Relaxed structures: PdNiGeSi

A uniaxial stress strained PdNiGeSi along [100]. Positive strain is tensile. Indices refer to the conventional cell of the ordered crystal (Pm). The atoms and the rest of the lattice relaxed, so that the only stress is the imposed one.

PdNiGeSi (Pm), relaxed in r2SCAN (VASP):
{"group": "Pm", "cell": {"a": 5.475, "b": 3.433, "c": 11.962, "beta": 90.05}, "sites": [["Ge", "1a", 0.1736, 0, 0.2016], ["Ge", "1a", 0.1782, 0, 0.7276], ["Ge", "1b", 0.3347, 0.5, 0.4575], ["Ge", "1b", 0.8079, 0.5, 0.2836], ["Ni", "1a", 0.006, 0, 0.9092], ["Ni", "1a", 0.5049, 0, 0.3436], ["Ni", "1a", 0.5097, 0, 0.8554], ["Ni", "1b", 0.9921, 0.5, 0.0823], ["Pd", "1a", 0.0021, 0, 0.4045], ["Pd", "1b", 0.496, 0.5, 0.1423], ["Pd", "1b", 0.5078, 0.5, 0.6647], ["Pd", "1b", 0.9938, 0.5, 0.5989], ["Si", "1a", 0.6772, 0, 0.5368], ["Si", "1a", 0.6945, 0, 0.0297], ["Si", "1b", 0.3078, 0.5, 0.9531], ["Si", "1b", 0.8139, 0.5, 0.8092]]}

PdNiGeSi (Pm), relaxed in PBEsol (VASP):
{"group": "Pm", "cell": {"a": 5.457, "b": 3.428, "c": 11.849, "beta": 90.03}, "sites": [["Ge", "1a", 0.1726, 0, 0.2004], ["Ge", "1a", 0.178, 0, 0.7264], ["Ge", "1b", 0.3345, 0.5, 0.4564], ["Ge", "1b", 0.8083, 0.5, 0.2846], ["Ni", "1a", 0.0087, 0, 0.9102], ["Ni", "1a", 0.5056, 0, 0.342], ["Ni", "1a", 0.512, 0, 0.854], ["Ni", "1b", 0.9899, 0.5, 0.0817], ["Pd", "1a", 0.0037, 0, 0.4053], ["Pd", "1b", 0.4939, 0.5, 0.1437], ["Pd", "1b", 0.5065, 0.5, 0.6654], ["Pd", "1b", 0.9922, 0.5, 0.5982], ["Si", "1a", 0.6774, 0, 0.5379], ["Si", "1a", 0.6938, 0, 0.031], ["Si", "1b", 0.3091, 0.5, 0.9523], ["Si", "1b", 0.814, 0.5, 0.8105]]}

PdNiGeSi (Pm), -1% uniaxial strain along [100], relaxed in r2SCAN (VASP):
{"group": "Pm", "cell": {"a": 5.419, "b": 3.455, "c": 11.977, "beta": 90.09}, "sites": [["Ge", "1a", 0.1731, 0, 0.201], ["Ge", "1a", 0.1771, 0, 0.7272], ["Ge", "1b", 0.3358, 0.5, 0.4572], ["Ge", "1b", 0.8078, 0.5, 0.2841], ["Ni", "1a", 0.0068, 0, 0.9091], ["Ni", "1a", 0.505, 0, 0.3437], ["Ni", "1a", 0.51, 0, 0.8554], ["Ni", "1b", 0.992, 0.5, 0.0823], ["Pd", "1a", 0.0025, 0, 0.4044], ["Pd", "1b", 0.4957, 0.5, 0.1419], ["Pd", "1b", 0.5073, 0.5, 0.6648], ["Pd", "1b", 0.9941, 0.5, 0.5985], ["Si", "1a", 0.6771, 0, 0.5375], ["Si", "1a", 0.6942, 0, 0.0301], ["Si", "1b", 0.3083, 0.5, 0.9525], ["Si", "1b", 0.8133, 0.5, 0.8102]]}

PdNiGeSi (Pm), -1% uniaxial strain along [100], relaxed in PBEsol (VASP):
{"group": "Pm", "cell": {"a": 5.402, "b": 3.451, "c": 11.861, "beta": 90.07}, "sites": [["Ge", "1a", 0.1719, 0, 0.1998], ["Ge", "1a", 0.1769, 0, 0.7258], ["Ge", "1b", 0.3357, 0.5, 0.456], ["Ge", "1b", 0.8084, 0.5, 0.2853], ["Ni", "1a", 0.0094, 0, 0.9101], ["Ni", "1a", 0.5055, 0, 0.3421], ["Ni", "1a", 0.5122, 0, 0.8541], ["Ni", "1b", 0.9899, 0.5, 0.0817], ["Pd", "1a", 0.0039, 0, 0.4052], ["Pd", "1b", 0.4935, 0.5, 0.1434], ["Pd", "1b", 0.5061, 0.5, 0.6655], ["Pd", "1b", 0.9927, 0.5, 0.5978], ["Si", "1a", 0.6772, 0, 0.5388], ["Si", "1a", 0.6933, 0, 0.0315], ["Si", "1b", 0.3097, 0.5, 0.9516], ["Si", "1b", 0.8136, 0.5, 0.8115]]}

PdNiGeSi (Pm), -2% uniaxial strain along [100], relaxed in r2SCAN (VASP):
{"group": "Pm", "cell": {"a": 5.364, "b": 3.473, "c": 12.006, "beta": 90.13}, "sites": [["Ge", "1a", 0.1725, 0, 0.2006], ["Ge", "1a", 0.1761, 0, 0.7267], ["Ge", "1b", 0.337, 0.5, 0.457], ["Ge", "1b", 0.8076, 0.5, 0.2847], ["Ni", "1a", 0.0075, 0, 0.9089], ["Ni", "1a", 0.5048, 0, 0.3439], ["Ni", "1a", 0.5102, 0, 0.8555], ["Ni", "1b", 0.9919, 0.5, 0.0823], ["Pd", "1a", 0.0026, 0, 0.4042], ["Pd", "1b", 0.4954, 0.5, 0.1416], ["Pd", "1b", 0.5071, 0.5, 0.665], ["Pd", "1b", 0.9945, 0.5, 0.5981], ["Si", "1a", 0.6771, 0, 0.5383], ["Si", "1a", 0.694, 0, 0.0303], ["Si", "1b", 0.309, 0.5, 0.952], ["Si", "1b", 0.8127, 0.5, 0.8111]]}

PdNiGeSi (Pm), -2% uniaxial strain along [100], relaxed in PBEsol (VASP):
{"group": "Pm", "cell": {"a": 5.347, "b": 3.471, "c": 11.883, "beta": 90.11}, "sites": [["Ge", "1a", 0.1713, 0, 0.1993], ["Ge", "1a", 0.1756, 0, 0.7253], ["Ge", "1b", 0.3369, 0.5, 0.4556], ["Ge", "1b", 0.8086, 0.5, 0.2859], ["Ni", "1a", 0.01, 0, 0.9099], ["Ni", "1a", 0.5054, 0, 0.3421], ["Ni", "1a", 0.5123, 0, 0.8542], ["Ni", "1b", 0.9899, 0.5, 0.0816], ["Pd", "1a", 0.004, 0, 0.4051], ["Pd", "1b", 0.4933, 0.5, 0.1431], ["Pd", "1b", 0.5059, 0.5, 0.6657], ["Pd", "1b", 0.9932, 0.5, 0.5973], ["Si", "1a", 0.6771, 0, 0.5397], ["Si", "1a", 0.693, 0, 0.0318], ["Si", "1b", 0.3104, 0.5, 0.9511], ["Si", "1b", 0.8131, 0.5, 0.8124]]}

PdNiGeSi (Pm), -3% uniaxial strain along [100], relaxed in r2SCAN (VASP):
{"group": "Pm", "cell": {"a": 5.31, "b": 3.493, "c": 12.033, "beta": 90.17}, "sites": [["Ge", "1a", 0.1722, 0, 0.2002], ["Ge", "1a", 0.1752, 0, 0.7261], ["Ge", "1b", 0.3381, 0.5, 0.4566], ["Ge", "1b", 0.8073, 0.5, 0.2853], ["Ni", "1a", 0.0083, 0, 0.9085], ["Ni", "1a", 0.505, 0, 0.3441], ["Ni", "1a", 0.5103, 0, 0.8557], ["Ni", "1b", 0.9917, 0.5, 0.0824], ["Pd", "1a", 0.0029, 0, 0.404], ["Pd", "1b", 0.4951, 0.5, 0.1411], ["Pd", "1b", 0.5067, 0.5, 0.6651], ["Pd", "1b", 0.9949, 0.5, 0.5976], ["Si", "1a", 0.6773, 0, 0.5391], ["Si", "1a", 0.6941, 0, 0.0307], ["Si", "1b", 0.3092, 0.5, 0.9514], ["Si", "1b", 0.8117, 0.5, 0.812]]}

PdNiGeSi (Pm), -3% uniaxial strain along [100], relaxed in PBEsol (VASP):
{"group": "Pm", "cell": {"a": 5.292, "b": 3.493, "c": 11.906, "beta": 90.15}, "sites": [["Ge", "1a", 0.1709, 0, 0.1989], ["Ge", "1a", 0.1744, 0, 0.7246], ["Ge", "1b", 0.3382, 0.5, 0.4552], ["Ge", "1b", 0.8084, 0.5, 0.2866], ["Ni", "1a", 0.0106, 0, 0.9095], ["Ni", "1a", 0.5055, 0, 0.3423], ["Ni", "1a", 0.5123, 0, 0.8544], ["Ni", "1b", 0.9898, 0.5, 0.0816], ["Pd", "1a", 0.0042, 0, 0.4049], ["Pd", "1b", 0.4932, 0.5, 0.1427], ["Pd", "1b", 0.5055, 0.5, 0.6659], ["Pd", "1b", 0.9937, 0.5, 0.5968], ["Si", "1a", 0.677, 0, 0.5405], ["Si", "1a", 0.693, 0, 0.0323], ["Si", "1b", 0.3107, 0.5, 0.9504], ["Si", "1b", 0.8124, 0.5, 0.8134]]}

PdNiGeSi (Pm), -3% uniaxial strain along [100], other dimensions held, relaxed in r2SCAN (VASP):
{"group": "Pm", "cell": {"a": 5.31, "b": 3.434, "c": 11.963, "beta": 90.06}, "sites": [["Ge", "1a", 0.1703, 0, 0.2009], ["Ge", "1a", 0.1744, 0, 0.7274], ["Ge", "1b", 0.339, 0.5, 0.4572], ["Ge", "1b", 0.8085, 0.5, 0.2842], ["Ni", "1a", 0.0093, 0, 0.9096], ["Ni", "1a", 0.5054, 0, 0.3427], ["Ni", "1a", 0.5113, 0, 0.8549], ["Ni", "1b", 0.9908, 0.5, 0.0821], ["Pd", "1a", 0.0038, 0, 0.4044], ["Pd", "1b", 0.494, 0.5, 0.1421], ["Pd", "1b", 0.5062, 0.5, 0.6656], ["Pd", "1b", 0.9942, 0.5, 0.5979], ["Si", "1a", 0.6759, 0, 0.5379], ["Si", "1a", 0.6924, 0, 0.0299], ["Si", "1b", 0.3107, 0.5, 0.9522], ["Si", "1b", 0.8138, 0.5, 0.8112]]}

PdNiGeSi (Pm), -3% uniaxial strain along [100], other dimensions held, relaxed in PBEsol (VASP):
{"group": "Pm", "cell": {"a": 5.292, "b": 3.427, "c": 11.851, "beta": 90.04}, "sites": [["Ge", "1a", 0.1692, 0, 0.1998], ["Ge", "1a", 0.1739, 0, 0.7261], ["Ge", "1b", 0.3389, 0.5, 0.456], ["Ge", "1b", 0.8094, 0.5, 0.2852], ["Ni", "1a", 0.0116, 0, 0.9106], ["Ni", "1a", 0.5058, 0, 0.3412], ["Ni", "1a", 0.5132, 0, 0.8536], ["Ni", "1b", 0.989, 0.5, 0.0814], ["Pd", "1a", 0.005, 0, 0.4053], ["Pd", "1b", 0.4922, 0.5, 0.1435], ["Pd", "1b", 0.5051, 0.5, 0.6662], ["Pd", "1b", 0.993, 0.5, 0.5971], ["Si", "1a", 0.6757, 0, 0.5392], ["Si", "1a", 0.6915, 0, 0.0312], ["Si", "1b", 0.3121, 0.5, 0.9514], ["Si", "1b", 0.8143, 0.5, 0.8124]]}
